Relaxed structures: LaTiO2S

In LaTiO2S, every S atom was replaced by Se or Te. Each began in the structure of LaTiO2S, and the atoms and the lattice relaxed within its symmetry.

LaTiO2Se (P4/mmm), held on the lattice of LaTiO2S, relaxed in PBE (VASP):
{"group": "P4/mmm", "cell": {"a": 4.002, "c": 4.791}, "sites": [["La", "1a", 0, 0, 0], ["O", "2e", 0, 0.5, 0.5], ["Se", "1c", 0.5, 0.5, 0], ["Ti", "1d", 0.5, 0.5, 0.5]]}
